Relaxed structures: SiSbTe3

In SiSbTe3, a fraction x of the Te atoms was replaced by Se. Every composition used one cell of 10 atoms with 6 of these sites, and the atoms and the lattice relaxed.

SiSbTe3 (R-3), relaxed in optB86b-vdW (VASP):
{"group": "R-3", "cell": {"a": 7.226, "c": 21.274}, "sites": [["Sb", "6c", 0, 0, 0.1663], ["Si", "6c", 0, 0, 0.4456], ["Te", "18f", 0.0003, 0.6679, 0.7403]]}

SiSbTe3 (R-3), relaxed in LDA (CP2K):
{"group": "R-3", "cell": {"a": 7.154, "c": 20.849}, "sites": [["Sb", "6c", 0, 0, 0.1661], ["Si", "6c", 0, 0, 0.4452], ["Te", "18f", 0.0001, 0.3322, 0.2603]]}

Si2Sb2Te5Se (P1), relaxed in rVV10 (our DFT code):
10
Lattice="3.5958 2.1017 7.0695 -3.6499 2.0951 7.099 -0.0328 -4.2002 7.0852" pbc="T T T"
Sb -0.03 -0.017 3.508
Te -1.219 -2.073 8.605
Te -1.22 2.076 8.625
Se 2.277 0.005 8.786
Si 0.051 -0.004 9.453
Si -0.046 -0.009 11.779
Te 1.158 -2.133 12.593
Te -2.451 0.006 12.642
Te 1.133 2.123 12.597
Sb -0.088 0.008 17.681

Si2Sb2Te5Se (P1), relaxed in optB86b-vdW (VASP):
10
Lattice="3.5293 2.0716 7.04 -3.595 2.0654 7.0756 -0.0383 -4.1321 7.0564" pbc="T T T"
Sb -0.034 -0.017 3.487
Te -1.228 -2.047 8.573
Te -1.209 2.07 8.593
Se 2.253 0 8.758
Si 0.039 0 9.421
Si -0.056 -0.005 11.733
Te 1.133 -2.118 12.539
Te 1.127 2.105 12.543
Te -2.443 0.019 12.595
Sb -0.102 0.018 17.617

Si2Sb2Te5Se (P1), relaxed in optPBE-vdW (VASP):
10
Lattice="3.5749 2.0963 7.2904 -3.6421 2.0916 7.3271 -0.0377 -4.184 7.3077" pbc="T T T"
Sb -0.034 -0.015 3.619
Te -1.227 -2.063 8.942
Te -1.222 2.076 8.958
Se 2.261 0.004 9.13
Si 0.037 0.001 9.791
Si -0.057 -0.003 12.115
Te 1.144 -2.125 12.924
Te 1.132 2.12 12.927
Te -2.455 0.01 12.981
Sb -0.103 0.014 18.239

Si2Sb2Te3Se3 (P1), relaxed in rVV10 (our DFT code):
10
Lattice="3.4764 2.032 6.9424 -3.5861 2.0527 6.9922 -0.0369 -4.1213 6.978" pbc="T T T"
Sb -0.025 -0.007 3.529
Te 2.294 -0.082 8.434
Te -1.306 2.024 8.46
Se -1.199 -2.049 8.649
Si -0.117 -0.103 9.3
Si -0.11 0.072 11.617
Se -2.351 0.041 12.295
Se 1.032 1.956 12.327
Te 1.134 -2.004 12.495
Sb -0.086 -0.031 17.457

Si2Sb2Te3Se3 (P1), relaxed in optB86b-vdW (VASP):
10
Lattice="3.4313 2.0059 6.9295 -3.5209 2.0308 6.9687 -0.0231 -4.0463 6.9523" pbc="T T T"
Sb -0.024 -0.002 3.513
Te 2.297 -0.075 8.412
Te -1.267 2.029 8.442
Se -1.18 -2.017 8.626
Si -0.096 -0.089 9.275
Si -0.094 0.084 11.578
Se -2.319 0.062 12.25
Se 1.047 1.952 12.289
Te 1.128 -1.982 12.453
Sb -0.055 -0.009 17.413

Si2Sb2Te3Se3 (P1), relaxed in optPBE-vdW (VASP):
10
Lattice="3.4719 2.023 7.1604 -3.5725 2.0472 7.2062 -0.0292 -4.101 7.1927" pbc="T T T"
Sb -0.021 -0.007 3.635
Te 2.296 -0.082 8.753
Te -1.289 2.025 8.788
Se -1.195 -2.041 8.979
Si -0.106 -0.102 9.626
Si -0.1 0.073 11.94
Se -2.335 0.051 12.615
Se 1.04 1.956 12.643
Te 1.134 -2.001 12.819
Sb -0.073 -0.027 17.998

Si2Sb2Te3Se3 (P1), relaxed in LDA (CP2K):
10
Lattice="3.3921 1.9706 6.7861 -3.4859 1.998 6.8262 -0.0231 -4.0069 6.8175" pbc="T T T"
Sb -0.026 -0.007 3.445
Te 2.266 -0.092 8.223
Te -1.257 1.985 8.254
Se -1.176 -2.018 8.455
Si -0.098 -0.106 9.08
Si -0.096 0.075 11.349
Se -2.297 0.046 12.012
Se 1.035 1.924 12.046
Te 1.112 -1.967 12.22
Sb -0.048 -0.032 17.065

Si2Sb2TeSe5 (P1), relaxed in rVV10 (our DFT code):
10
Lattice="3.4274 1.9901 6.815 -3.4664 1.9935 6.8336 -0.0166 -4.0177 6.8343" pbc="T T T"
Sb -0.026 0.002 3.449
Te -1.191 1.986 8.201
Se -1.129 -2.001 8.4
Se 2.241 -0.041 8.411
Si 0.01 -0.094 9.09
Si -0.033 -0.007 11.403
Se 1.1 -1.941 12.103
Se -2.246 0.025 12.125
Se 1.047 1.915 12.128
Sb -0.051 -0.014 17.104

Si2Sb2TeSe5 (P1), relaxed in optB86b-vdW (VASP):
10
Lattice="3.3748 1.9651 6.8081 -3.4098 1.9712 6.8241 -0.0122 -3.9484 6.82" pbc="T T T"
Sb -0.025 0.005 3.443
Te -1.17 1.988 8.194
Se -1.124 -1.971 8.395
Se 2.23 -0.037 8.409
Si 0.014 -0.08 9.081
Si -0.03 0.003 11.38
Se 1.086 -1.921 12.073
Se -2.227 0.041 12.101
Se 1.051 1.907 12.105
Sb -0.041 0.004 17.08

Si2Sb2TeSe5 (P1), relaxed in optPBE-vdW (VASP):
10
Lattice="3.4184 1.9854 7.0293 -3.4534 1.9929 7.0453 -0.011 -3.9949 7.0426" pbc="T T T"
Sb -0.023 0.006 3.557
Te -1.181 1.994 8.514
Se -1.126 -1.986 8.725
Se 2.24 -0.038 8.732
Si 0.014 -0.081 9.409
Si -0.029 0.003 11.718
Se 1.095 -1.931 12.414
Se -2.234 0.032 12.443
Se 1.056 1.917 12.443
Sb -0.043 0.001 17.631

SiSbSe3 (R-3), relaxed in optB86b-vdW (VASP):
{"group": "R-3", "cell": {"a": 6.726, "c": 20.17}, "sites": [["Sb", "6c", 0, 0, 0.1665], ["Se", "18f", 0.0002, 0.6727, 0.5923], ["Si", "6c", 0, 0, 0.4431]]}

SiSbSe3 (R-3), relaxed in optPBE-vdW (VASP):
{"group": "R-3", "cell": {"a": 6.805, "c": 20.819}, "sites": [["Sb", "6c", 0, 0, 0.1666], ["Se", "18f", 0.0006, 0.6752, 0.5898], ["Si", "6c", 0, 0, 0.4446]]}
